Relaxed structures: PbCdSe2

A uniaxial stress strained PbCdSe2 along [0001]. Positive strain is tensile. Indices refer to the conventional cell of the ordered crystal (R-3m). The atoms and the rest of the lattice relaxed, so that the only stress is the imposed one.

PbCdSe2 (R-3m), relaxed in r2SCAN (VASP):
{"group": "R-3m", "cell": {"a": 4.194, "c": 20.56}, "sites": [["Cd", "3b", 0, 0, 0.5], ["Pb", "3a", 0, 0, 0], ["Se", "6c", 0, 0, 0.2418]]}

PbCdSe2 (R-3m), -1% uniaxial strain along [0001], relaxed in r2SCAN (VASP):
{"group": "R-3m", "cell": {"a": 4.209, "c": 20.354}, "sites": [["Cd", "3b", 0, 0, 0.5], ["Pb", "3a", 0, 0, 0], ["Se", "6c", 0, 0, 0.2418]]}

PbCdSe2 (R-3m), -1% uniaxial strain along [0001], relaxed in PBEsol (VASP):
{"group": "R-3m", "cell": {"a": 4.171, "c": 20.054}, "sites": [["Cd", "3b", 0, 0, 0.5], ["Pb", "3a", 0, 0, 0], ["Se", "6c", 0, 0, 0.2415]]}

PbCdSe2 (R-3m), +1% uniaxial strain along [0001], relaxed in r2SCAN (VASP):
{"group": "R-3m", "cell": {"a": 4.18, "c": 20.766}, "sites": [["Cd", "3b", 0, 0, 0.5], ["Pb", "3a", 0, 0, 0], ["Se", "6c", 0, 0, 0.2418]]}

PbCdSe2 (R-3m), +1% uniaxial strain along [0001], relaxed in PBEsol (VASP):
{"group": "R-3m", "cell": {"a": 4.142, "c": 20.46}, "sites": [["Cd", "3b", 0, 0, 0.5], ["Pb", "3a", 0, 0, 0], ["Se", "6c", 0, 0, 0.2415]]}

PbCdSe2 (R-3m), +2% uniaxial strain along [0001], relaxed in r2SCAN (VASP):
{"group": "R-3m", "cell": {"a": 4.167, "c": 20.971}, "sites": [["Cd", "3b", 0, 0, 0.5], ["Pb", "3a", 0, 0, 0], ["Se", "6c", 0, 0, 0.2418]]}

PbCdSe2 (R-3m), +2% uniaxial strain along [0001], relaxed in PBEsol (VASP):
{"group": "R-3m", "cell": {"a": 4.128, "c": 20.662}, "sites": [["Cd", "3b", 0, 0, 0.5], ["Pb", "3a", 0, 0, 0], ["Se", "6c", 0, 0, 0.2415]]}

PbCdSe2 (R-3m), +2% uniaxial strain along [0001], other dimensions held, relaxed in r2SCAN (VASP):
{"group": "R-3m", "cell": {"a": 4.194, "c": 20.971}, "sites": [["Cd", "3b", 0, 0, 0.5], ["Pb", "3a", 0, 0, 0], ["Se", "6c", 0, 0, 0.2418]]}

PbCdSe2 (R-3m), +2% uniaxial strain along [0001], other dimensions held, relaxed in PBEsol (VASP):
{"group": "R-3m", "cell": {"a": 4.156, "c": 20.662}, "sites": [["Cd", "3b", 0, 0, 0.5], ["Pb", "3a", 0, 0, 0], ["Se", "6c", 0, 0, 0.2415]]}
